Relaxed structures: TaNbV2O10

In TaNbV2O10, every Nb atom was replaced by P, Sb or Bi. Each began in the structure of TaNbV2O10, and the atoms and the lattice relaxed within its symmetry.

TaNbV2O10 (Pm), relaxed in LDA (SIESTA):
{"group": "Pm", "cell": {"a": 3.875, "b": 3.687, "c": 12.308, "beta": 90.02}, "sites": [["Nb", "1a", 0.9417, 0, 0.8516], ["O", "1a", 0.0056, 0, 0.3086], ["O", "1a", 0.0127, 0, 0.6782], ["O", "1a", 0.475, 0, 0.8567], ["O", "1a", 0.4911, 0, 0.1512], ["O", "1a", 0.9868, 0, 0.0077], ["O", "1b", 0.0159, 0.5, 0.5074], ["O", "1b", 0.5115, 0.5, 0.6514], ["O", "1b", 0.5236, 0.5, 0.3564], ["O", "1b", 0.9891, 0.5, 0.1792], ["O", "1b", 0.9973, 0.5, 0.8078], ["Ta", "1b", 0.0474, 0.5, 0.3518], ["V", "1a", 0.9049, 0, 0.1461], ["V", "1b", 0.0976, 0.5, 0.646]]}

TaSbV2O10 (Pm), relaxed in LDA (SIESTA):
{"group": "Pm", "cell": {"a": 3.828, "b": 3.737, "c": 12.403, "beta": 90.05}, "sites": [["O", "1a", 0.0038, 0, 0.3089], ["O", "1a", 0.0113, 0, 0.6786], ["O", "1a", 0.481, 0, 0.873], ["O", "1a", 0.4891, 0, 0.1539], ["O", "1a", 0.9895, 0, 0.0103], ["O", "1b", 0.0116, 0.5, 0.5053], ["O", "1b", 0.5108, 0.5, 0.6471], ["O", "1b", 0.5168, 0.5, 0.3586], ["O", "1b", 0.9878, 0.5, 0.1804], ["O", "1b", 0.99, 0.5, 0.8025], ["Sb", "1a", 0.9779, 0, 0.8491], ["Ta", "1b", 0.0311, 0.5, 0.3468], ["V", "1a", 0.9085, 0, 0.1449], ["V", "1b", 0.091, 0.5, 0.6407]]}

TaBiV2O10 (Pm), unstable to distortion according to a learned potential, relaxed in LDA (SIESTA):
{"group": "Pm", "cell": {"a": 3.874, "b": 3.759, "c": 12.784, "beta": 90.11}, "sites": [["Bi", "1a", 0.9796, 0, 0.8496], ["O", "1a", 0.0057, 0, 0.3108], ["O", "1a", 0.0209, 0, 0.6652], ["O", "1a", 0.4804, 0, 0.9066], ["O", "1a", 0.4906, 0, 0.1603], ["O", "1a", 0.985, 0, 0.0218], ["O", "1b", 0.0114, 0.5, 0.4986], ["O", "1b", 0.5083, 0.5, 0.6361], ["O", "1b", 0.5205, 0.5, 0.3548], ["O", "1b", 0.969, 0.5, 0.7839], ["O", "1b", 0.9862, 0.5, 0.1852], ["Ta", "1b", 0.0433, 0.5, 0.3455], ["V", "1a", 0.906, 0, 0.1516], ["V", "1b", 0.0931, 0.5, 0.63]]}

TaBiV2O10 (Pm), held on the lattice of TaNbV2O10, relaxed in PBE (VASP):
{"group": "Pm", "cell": {"a": 4.019, "b": 3.743, "c": 12.469, "beta": 90.01}, "sites": [["Bi", "1a", 0.9618, 0, 0.8529], ["O", "1a", 0.0007, 0, 0.3117], ["O", "1a", 0.0253, 0, 0.6693], ["O", "1a", 0.4671, 0, 0.8894], ["O", "1a", 0.4867, 0, 0.1562], ["O", "1a", 0.985, 0, 0.0185], ["O", "1b", 0.0094, 0.5, 0.5014], ["O", "1b", 0.5082, 0.5, 0.6386], ["O", "1b", 0.5246, 0.5, 0.354], ["O", "1b", 0.9792, 0.5, 0.1818], ["O", "1b", 0.9851, 0.5, 0.7925], ["Ta", "1b", 0.0728, 0.5, 0.3468], ["V", "1a", 0.8854, 0, 0.1516], ["V", "1b", 0.1085, 0.5, 0.6354]]}
